Tetragonal Sc2MnRh5B2 from first principles

The starting structure is Materials Project mp-542022.

VASP relaxed the atoms and the lattice in PBE, with PBE PAW potentials (B, Sc_sv, Mn_pv, Rh_pv), a 520 eV cutoff, Gaussian smearing of 0.1 eV and 3×3×9 k-points along the computed cell's own vectors. The spins are collinear and spin–orbit coupling is left out, so no moment has an orbital part. An atom's moment is the part within a sphere round it, so the atoms' moments needn't add up to the cell's. In a test, such moments on V to Ni lay typically 0.2 to 0.4 μB from measured ordered moments. In a test, a search of spin orders like the one below ended with antiparallel spins for three in four known antiferromagnets, and with parallel ones for seven in eight ferromagnets.

Computing times, on virtual CPUs of a shared Intel Xeon server
Method | k-points | Work | Runs | Total CPU time
PBE (VASP) | 3×3×9 | 1 cell of 20 atoms, relaxed | 6 | 2.8 h
A total includes any relaxation, mostly from another method's geometry, and further runs for band edges, spin states, other properties or references, whose cells and meshes can differ.

The PBE formation energy is against the pure elements, each relaxed by the same method, and has no fitted corrections. In a test on known compounds, such values lay typically 0.05 eV per atom from measured enthalpies, and over 0.18 in one case of ten. It doesn't show whether the crystal is stable against other compounds.

Net spin moment of the 20-atom cell: PBE gives 0.00 μB
Formation energy: PBE gives −0.747 eV/atom
Volume: PBE gives 13.45 Å³ per atom

In PBE the state given has antiparallel spins that cancel, and no gap or one of under 0.1 eV. Its spins started with sizes of 4 μB on Mn. The crystal was first relaxed from a start with parallel spins, and one other pattern of signs was then tried at that geometry. That lay 5 meV per atom of Mn below the first state, so it was relaxed in its turn and is the one given. The first had parallel spins, with a net moment of 8.13 μB for this cell. So small a difference leaves the true order open. The relaxation kept the symmetry of the atoms and their starting spins. Any distortions of under 0.02 Å were then averaged out.

The crystal is tetragonal (P4/mbm). Its 20-atom cell in fractional coordinates:
a, b, c = 9.338, 9.338, 3.084 Å; α, β, γ = 90°, 90°, 90°
B 0.6242 0.1242 0
B 0.1242 0.3758 0
B 0.8758 0.6242 0
B 0.3758 0.8758 0
Sc 0.8247 0.3247 0
Sc 0.3247 0.1753 0
Sc 0.6753 0.8247 0
Sc 0.1753 0.6753 0
Mn 0 0 0
Mn 0.5 0.5 0
Rh 0.0712 0.2183 0.5
Rh 0.2183 0.9288 0.5
Rh 0.7817 0.0712 0.5
Rh 0.9288 0.7817 0.5
Rh 0.4288 0.7183 0.5
Rh 0.5712 0.2817 0.5
Rh 0.7183 0.5712 0.5
Rh 0.2817 0.4288 0.5
Rh 0.5 0 0.5
Rh 0 0.5 0.5

Spin moments in μB, in the same order of atoms:
PBE: 0.00 0.00 0.00 0.00 0.00 0.00 0.00 0.00 3.65 −3.65 0.13 0.13 0.13 0.13 −0.13 −0.13 −0.13 −0.13 0.00 0.00

The measured lattice constant a is 9.371 Å (Nagelschmitz et al., 2001), while PBE gives 9.338 Å. The measured lattice constant c is 3.059 Å (Nagelschmitz et al., 2001), while PBE gives 3.084 Å.